Orthorhombic BaPbIn2N2 from first principles

BaPbIn2N2 was built from SrInN (P4/nmm) by replacing 50% of the Sr by Ba in an ordered pattern, then replacing Sr by Pb.

Method
Structure relaxed by r2SCAN in our DFT code. Relaxed separately: the hybrid HSE06 (our DFT code), PBEsol (our DFT code) and the machine-learned potential PET-OMAD-S.

Computing times, on virtual CPUs of a shared AMD EPYC server
Method | k-points | One run
r2SCAN (our DFT code) | 6×6×6 | 82 s on 1 CPU
PBEsol (our DFT code) | 6×6×6 | 61 s on 1 CPU
r2SCAN (our DFT code, second run) | 6×6×6 | 60 s on 1 CPU
SCAN+rVV10 (VASP) | 6×6×6 | not given
HSE06 (our DFT code) | 6×6×6 | 54 s on 8 CPUs
PET-OMAD-S | n/a | under 1 s on 1 CPU
One run is the wall time to compute the 12-atom cell from scratch, at fixed geometry with those k-points, plus any analysis of its bands, orbitals and charges, which differs between methods.

A machine-learned potential finds that this structure, once disturbed, distorts and gains at least 47 meV per atom. HSE06 tends to make a metal's bands too wide and its moments too large, so a GGA is often nearer to measurement. The density of states is a broadened average over interpolated bands, and can be 20% or more from the value at the Fermi level itself.

Structure
data_BaPbIn2N2
_symmetry_space_group_name_H-M 'Imma'
_symmetry_Int_Tables_number 74
_cell_length_a 5.674
_cell_length_b 5.718
_cell_length_c 16.537
_cell_angle_alpha 90
_cell_angle_beta 90
_cell_angle_gamma 90
loop_
_atom_site_label
_atom_site_fract_x
_atom_site_fract_y
_atom_site_fract_z
N1 0 0.25 0.3271
N2 0 0.75 0.1625
Ba1 0 0.25 0.6796
Pb1 0 0.25 0.1811
In1 0 0.25 0.4539
In2 0 0.75 0.0377

Properties
Formation energy (eV/atom): r2SCAN gives −0.039, HSE06 gives 0.138, PBEsol gives 0.005, PET-OMAD-S gives 0.026
Volume per atom (Å³): r2SCAN gives 22.36, HSE06 gives 22.35, PBEsol gives 21.52, PET-OMAD-S gives 21.72
Density of states within 0.4 eV of E_F (states/eV per atom): r2SCAN gives 0.27, HSE06 gives 0.19, PBEsol gives 0.31
Highest phonon at Γ (cm⁻¹): r2SCAN gives 575, PBEsol gives 558, PET-OMAD-S gives 545

It has no band gap in r2SCAN, and the states at the Fermi level are mainly N p and In p. It has none in HSE06 either.

Stability
At 0 K, r2SCAN finds it unstable, with imaginary vibration at the zone centre (down to 198i cm⁻¹).